Relaxed structures: KO3Br

Films of KO3Br with (11-20) faces were cut to different thicknesses. Each has the bulk's composition, and bare surfaces. The in-plane lattice was held at the bulk's, and all atoms relaxed.

KO3Br (R3m), relaxed in r2SCAN:
{"group": "R3m", "cell": {"a": 5.953, "c": 8.268}, "sites": [["Br", "3a", 0, 0, 0.4945], ["K", "3a", 0, 0, 0.9861], ["O", "9b", 0.1864, 0.3729, 0.2448]]}

KO3Br (R3m), relaxed in r2SCAN+D3(BJ)-ATM:
{"group": "R3m", "cell": {"a": 5.927, "c": 8.151}, "sites": [["Br", "3a", 0, 0, 0.4941], ["K", "3a", 0, 0, 0.9828], ["O", "9b", 0.186, 0.3719, 0.246]]}

The (11-20) surface of KO3Br (R3m), 8.9 Å film, relaxed in r2SCAN+D3(BJ)-ATM:
15
Lattice="6.4222 0.0414 0 -0.504 4.3405 0 0 0 21.5602" pbc="T T F"
O 1.314 2.149 6.827
Br -0.091 2.165 7.706
O 5.842 0.622 7.812
K 3.026 0.181 7.952
O 0.444 2.543 9.234
O 3.752 2.546 9.467
K 6.084 0.197 10.78
O 2.555 0.629 10.78
Br 2.761 2.284 10.78
O 3.752 2.546 12.093
O 0.444 2.543 12.326
K 3.026 0.181 13.608
O 5.842 0.622 13.748
Br -0.091 2.165 13.854
O 1.314 2.149 14.733

The (11-20) surface of KO3Br (R3m), 11.8 Å film, relaxed in r2SCAN:
20
Lattice="6.4964 0.0124 0 -0.5297 4.3735 0 0 0 24.5197" pbc="T T F"
O 1.303 2.167 6.865
O 5.932 0.57 7.832
Br -0.097 2.15 7.751
K 3.072 0.171 7.904
O 0.436 2.505 9.288
O 3.758 2.542 9.353
O 2.649 0.62 10.745
Br 2.864 2.273 10.731
K 6.279 0.13 10.806
O 3.939 2.546 11.972
O 0.691 2.539 12.547
K 3.031 0.124 13.714
O 5.897 0.626 13.775
Br 6.113 2.279 13.789
O 0.51 2.536 15.167
O 3.684 2.511 15.232
K 6.32 0.177 16.616
O 2.684 0.564 16.688
Br 3.151 2.156 16.768
O 4.551 2.174 17.655

The (11-20) surface of KO3Br (R3m), 11.8 Å film, relaxed in r2SCAN+D3(BJ)-ATM:
20
Lattice="6.4222 0.0414 0 -0.504 4.3405 0 0 0 24.5197" pbc="T T F"
O 1.274 2.184 6.861
O 5.874 0.582 7.849
Br -0.108 2.142 7.773
K 3.019 0.183 7.908
O 0.452 2.489 9.302
O 3.74 2.532 9.352
O 2.634 0.614 10.748
Br 2.85 2.266 10.733
K 6.197 0.174 10.816
O 3.932 2.533 11.969
O 0.721 2.512 12.551
K 2.986 0.154 13.704
O 5.845 0.634 13.772
Br 6.061 2.287 13.787
O 0.529 2.512 15.168
O 3.663 2.51 15.218
K 6.23 0.203 16.612
O 2.663 0.562 16.671
Br 3.103 2.162 16.747
O 4.485 2.205 17.659

The (11-20) surface of KO3Br (R3m), 14.8 Å film, relaxed in r2SCAN:
25
Lattice="6.4964 0.0124 0 -0.5297 4.3735 0 0 0 27.4793" pbc="T T F"
O 1.371 2.12 6.832
Br -0.042 2.139 7.697
O 5.957 0.569 7.799
K 3.121 0.149 7.925
O 0.475 2.514 9.233
O 3.808 2.534 9.414
K 6.269 0.12 10.764
O 2.645 0.608 10.751
Br 2.851 2.261 10.751
O 3.867 2.537 12.041
O 0.612 2.541 12.43
K 3.074 0.105 13.74
O 5.899 0.625 13.74
Br 6.12 2.276 13.74
O 0.612 2.541 15.049
O 3.867 2.537 15.439
K 6.269 0.12 16.716
O 2.645 0.608 16.728
Br 2.851 2.261 16.729
O 3.808 2.534 18.065
O 0.475 2.514 18.246
K 3.121 0.149 19.555
O 5.957 0.569 19.681
Br -0.042 2.139 19.782
O 1.371 2.12 20.647

The (11-20) surface of KO3Br (R3m), 14.8 Å film, relaxed in r2SCAN+D3(BJ)-ATM:
25
Lattice="6.4222 0.0414 0 -0.504 4.3405 0 0 0 27.4793" pbc="T T F"
O 1.342 2.144 6.833
Br -0.055 2.133 7.723
O 5.899 0.582 7.815
K 3.068 0.161 7.934
O 0.487 2.496 9.254
O 3.79 2.521 9.42
K 6.181 0.164 10.78
O 2.628 0.601 10.763
Br 2.834 2.255 10.758
O 3.854 2.528 12.045
O 0.634 2.52 12.432
K 3.024 0.128 13.74
O 5.847 0.635 13.74
Br 6.065 2.286 13.74
O 0.634 2.52 15.047
O 3.854 2.528 15.435
K 6.181 0.164 16.699
O 2.628 0.601 16.716
Br 2.834 2.255 16.721
O 3.79 2.521 18.06
O 0.487 2.496 18.226
K 3.068 0.161 19.546
O 5.899 0.582 19.664
Br -0.055 2.133 19.756
O 1.342 2.144 20.646

The (11-20) surface of KO3Br (R3m), 17.8 Å film, relaxed in r2SCAN:
30
Lattice="6.4964 0.0124 0 -0.5297 4.3735 0 0 0 30.4388" pbc="T T F"
O 1.348 2.141 6.845
Br -0.057 2.132 7.724
O 5.964 0.554 7.806
K 3.115 0.153 7.895
O 0.47 2.488 9.262
O 3.796 2.529 9.355
O 2.673 0.603 10.731
Br 2.882 2.257 10.721
K 6.305 0.109 10.783
O 3.939 2.532 11.978
O 0.698 2.53 12.507
K 3.088 0.111 13.699
O 5.919 0.607 13.738
Br 6.136 2.258 13.761
O 0.552 2.511 15.127
O 3.8 2.517 15.312
K 6.336 0.117 16.74
O 2.671 0.601 16.701
Br 2.888 2.252 16.678
O 3.946 2.536 17.932
O 0.691 2.526 18.461
K 3.057 0.103 19.656
O 5.921 0.61 19.708
Br 6.131 2.263 19.718
O 0.548 2.523 21.083
O 3.718 2.494 21.177
K 6.363 0.159 22.544
O 2.715 0.548 22.632
Br 3.192 2.138 22.715
O 4.596 2.147 23.594

The (11-20) surface of KO3Br (R3m), 17.8 Å film, relaxed in PBEsol:
30
Lattice="6.4923 -0.0041 0 -0.5404 4.3611 0 0 0 30.4388" pbc="T T F"
O 1.375 2.154 6.872
Br -0.043 2.13 7.744
O 5.952 0.529 7.777
K 3.14 0.166 7.916
O 0.468 2.448 9.307
O 3.776 2.529 9.371
O 2.652 0.583 10.75
Br 2.857 2.249 10.743
K 6.318 0.063 10.803
O 3.915 2.53 12.01
O 0.682 2.538 12.507
K 3.1 0.091 13.701
O 5.894 0.575 13.735
Br 6.113 2.236 13.769
O 0.538 2.502 15.145
O 3.784 2.5 15.294
K 6.346 0.089 16.738
O 2.648 0.577 16.704
Br 2.867 2.238 16.67
O 3.928 2.536 17.932
O 0.669 2.532 18.428
K 3.071 0.065 19.636
O 5.898 0.581 19.689
Br 6.103 2.247 19.696
O 3.714 2.446 21.131
O 0.53 2.531 21.068
K 6.386 0.164 22.523
O 2.706 0.531 22.662
Br 3.203 2.128 22.694
O 4.621 2.152 23.567

The (11-20) surface of KO3Br (R3m), 17.8 Å film, relaxed in r2SCAN+D3(BJ)-ATM:
30
Lattice="6.4222 0.0414 0 -0.504 4.3405 0 0 0 30.4388" pbc="T T F"
O 1.317 2.161 6.852
O 5.905 0.568 7.834
Br -0.07 2.125 7.756
K 3.059 0.165 7.91
O 0.483 2.475 9.287
O 3.775 2.517 9.366
O 2.654 0.597 10.748
Br 2.865 2.251 10.734
K 6.218 0.154 10.808
O 3.928 2.521 11.986
O 0.723 2.506 12.521
K 3.035 0.139 13.701
O 5.864 0.618 13.747
Br 6.079 2.269 13.769
O 0.565 2.494 15.137
O 3.776 2.515 15.302
K 6.246 0.16 16.738
O 2.653 0.597 16.692
Br 2.868 2.248 16.67
O 3.934 2.527 17.918
O 0.717 2.501 18.453
K 3.007 0.134 19.631
O 5.865 0.618 19.691
Br 6.076 2.271 19.704
O 0.564 2.496 21.073
O 3.694 2.495 21.152
K 6.27 0.185 22.529
O 2.694 0.547 22.605
Br 3.141 2.146 22.682
O 4.528 2.182 23.587
